Relaxed structures: WPt2

In WPt2, one Pt atom in 18 was replaced by Be or Y. All runs used one cell of 27 atoms, in which the atoms and the lattice relaxed.

Be substituting for Pt in WPt2 (Immm), 1 in 18, relaxed in r2SCAN:
{"group": "Imm2", "cell": {"a": 8.277, "b": 11.883, "c": 8.25}, "sites": [["Be", "2b", 0, 0.5, 0.6669], ["Pt", "2b", 0, 0.5, 0.9816], ["Pt", "4c", 0.1676, 0, 0.4971], ["Pt", "4c", 0.1774, 0, 0.1728], ["Pt", "4d", 0, 0.1635, 0.9998], ["Pt", "4d", 0, 0.1666, 0.6705], ["Pt", "8e", 0.1632, 0.3381, 0.4996], ["Pt", "8e", 0.1661, 0.3326, 0.1694], ["W", "2b", 0, 0.5, 0.3219], ["W", "4c", 0.167, 0, 0.8335], ["W", "4d", 0, 0.1663, 0.3342], ["W", "8e", 0.1665, 0.3309, 0.8344]]}

Be substituting for Pt in WPt2 (Immm), 1 in 18, relaxed in PBEsol:
{"group": "Imm2", "cell": {"a": 8.241, "b": 11.829, "c": 8.217}, "sites": [["Be", "2b", 0, 0.5, 0.6668], ["Pt", "2b", 0, 0.5, 0.9827], ["Pt", "4c", 0.1676, 0, 0.4969], ["Pt", "4c", 0.1768, 0, 0.1724], ["Pt", "4d", 0, 0.1638, 0.9997], ["Pt", "4d", 0, 0.1667, 0.6704], ["Pt", "8e", 0.1635, 0.3378, 0.4996], ["Pt", "8e", 0.1662, 0.3327, 0.1694], ["W", "2b", 0, 0.5, 0.3227], ["W", "4c", 0.1669, 0, 0.8335], ["W", "4d", 0, 0.1664, 0.3341], ["W", "8e", 0.1665, 0.3311, 0.8344]]}

Be substituting for Pt in WPt2 (Immm), 1 in 18, relaxed in HSE06:
{"group": "Imm2", "cell": {"a": 8.255, "b": 11.856, "c": 8.209}, "sites": [["Be", "2b", 0, 0.5, 0.6665], ["Pt", "2b", 0, 0.5, 0.9811], ["Pt", "4c", 0.1676, 0, 0.4972], ["Pt", "4c", 0.1767, 0, 0.1727], ["Pt", "4d", 0, 0.1635, 0.9997], ["Pt", "4d", 0, 0.1666, 0.6704], ["Pt", "8e", 0.1632, 0.3382, 0.4999], ["Pt", "8e", 0.166, 0.3325, 0.1695], ["W", "2b", 0, 0.5, 0.321], ["W", "4c", 0.167, 0, 0.8334], ["W", "4d", 0, 0.1661, 0.3344], ["W", "8e", 0.1667, 0.3306, 0.8346]]}

Y substituting for Pt in WPt2 (Immm), 1 in 18, relaxed in r2SCAN:
{"group": "Imm2", "cell": {"a": 8.311, "b": 11.997, "c": 8.411}, "sites": [["Pt", "2b", 0, 0.5, 0.327], ["Pt", "4c", 0.1671, 0, 0.8305], ["Pt", "4c", 0.1705, 0, 0.5076], ["Pt", "4d", 0, 0.1623, 0.333], ["Pt", "4d", 0, 0.1681, 0.0063], ["Pt", "8e", 0.1671, 0.3313, 0.503], ["Pt", "8e", 0.1675, 0.3338, 0.8266], ["W", "2b", 0, 0.5, 0.6395], ["W", "4c", 0.1684, 0, 0.1672], ["W", "4d", 0, 0.1664, 0.6687], ["W", "8e", 0.1665, 0.3287, 0.1764], ["Y", "2b", 0, 0.5, 0.9833]]}

Y substituting for Pt in WPt2 (Immm), 1 in 18, relaxed in PBEsol:
{"group": "Imm2", "cell": {"a": 8.279, "b": 11.936, "c": 8.362}, "sites": [["Pt", "2a", 0, 0, 0.6725], ["Pt", "4c", 0.1672, 0.5, 0.1696], ["Pt", "4c", 0.1701, 0.5, 0.4932], ["Pt", "4d", 0, 0.332, 0.994], ["Pt", "4d", 0, 0.337, 0.6672], ["Pt", "8e", 0.1672, 0.1684, 0.497], ["Pt", "8e", 0.1675, 0.1663, 0.1726], ["W", "2a", 0, 0, 0.358], ["W", "4c", 0.168, 0.5, 0.8329], ["W", "4d", 0, 0.3335, 0.3316], ["W", "8e", 0.1671, 0.1709, 0.8245], ["Y", "2a", 0, 0, 0.016]]}

Y substituting for Pt in WPt2 (Immm), 1 in 18, relaxed in HSE06:
{"group": "Imm2", "cell": {"a": 8.282, "b": 11.966, "c": 8.38}, "sites": [["Pt", "2b", 0, 0.5, 0.3286], ["Pt", "4c", 0.167, 0, 0.8305], ["Pt", "4c", 0.1711, 0, 0.5076], ["Pt", "4d", 0, 0.1617, 0.3332], ["Pt", "4d", 0, 0.1684, 0.0061], ["Pt", "8e", 0.167, 0.3311, 0.503], ["Pt", "8e", 0.1673, 0.3342, 0.8262], ["W", "2b", 0, 0.5, 0.6386], ["W", "4c", 0.1683, 0, 0.1663], ["W", "4d", 0, 0.1664, 0.6688], ["W", "8e", 0.1655, 0.3286, 0.1769], ["Y", "2b", 0, 0.5, 0.9831]]}
